Relaxed structures: WS2

In a sheet of WS2, every S atom was replaced by O, Se or Te. Each began in the structure of WS2, and the atoms and the in-plane lattice relaxed within its symmetry.

A sheet of WO2, relaxed in r2SCAN:
3
Lattice="2.8146 0 0 -1.4073 2.4375 0 0 0 15.5768" pbc="T T F"
O 0 1.625 6.563
W 1.407 0.813 7.788
O 0 1.625 9.014

A sheet of WSe2, held on the lattice of WS2, relaxed in r2SCAN:
3
Lattice="3.1811 0 0 -1.5906 2.7549 0 0 0 16.1452" pbc="T T F"
Se 0 1.837 6.362
W 1.591 0.918 8.073
Se 0 1.837 9.784
